Relaxed structures: HfO2

In HfO2, a fraction x of the Hf atoms was replaced by Si. Every composition used one cell of 12 atoms with 4 of these sites, and the atoms and the lattice relaxed.

Hf3SiO8 (Immm), relaxed in r2SCAN:
{"group": "Immm", "cell": {"a": 6.195, "b": 6.582, "c": 6.652}, "sites": [["Hf", "2d", 0, 0.5, 0], ["Hf", "4e", 0.2497, 0.5, 0.5], ["O", "4i", 0, 0, 0.2114], ["O", "4j", 0, 0.5, 0.3012], ["O", "8n", 0.2163, 0.1832, 0.5], ["Si", "2c", 0, 0, 0.5]]}

Hf3SiO8 (Immm), relaxed in PBEsol:
{"group": "Immm", "cell": {"a": 6.185, "b": 6.573, "c": 6.648}, "sites": [["Hf", "2d", 0, 0.5, 0], ["Hf", "4e", 0.2499, 0.5, 0.5], ["O", "4i", 0, 0, 0.2112], ["O", "4j", 0, 0.5, 0.3013], ["O", "8n", 0.2168, 0.1836, 0.5], ["Si", "2c", 0, 0, 0.5]]}

HfSiO4 (I41md), unstable to distortion according to a learned potential, relaxed in r2SCAN:
{"group": "I4_1md", "cell": {"a": 6.396, "c": 5.976}, "sites": [["Hf", "4a", 0, 0, 0.5014], ["O", "8b", 0, 0.3093, 0.0318], ["O", "8b", 0, 0.3126, 0.4643], ["Si", "4a", 0, 0, 0.0066]]}

HfSiO4 (I41md), unstable to distortion according to a learned potential, relaxed in r2SCAN+rVV10:
{"group": "I4_1md", "cell": {"a": 6.377, "c": 5.973}, "sites": [["Hf", "4a", 0, 0, 0.5016], ["O", "8b", 0, 0.3086, 0.0316], ["O", "8b", 0, 0.3125, 0.4643], ["Si", "4a", 0, 0, 0.0066]]}
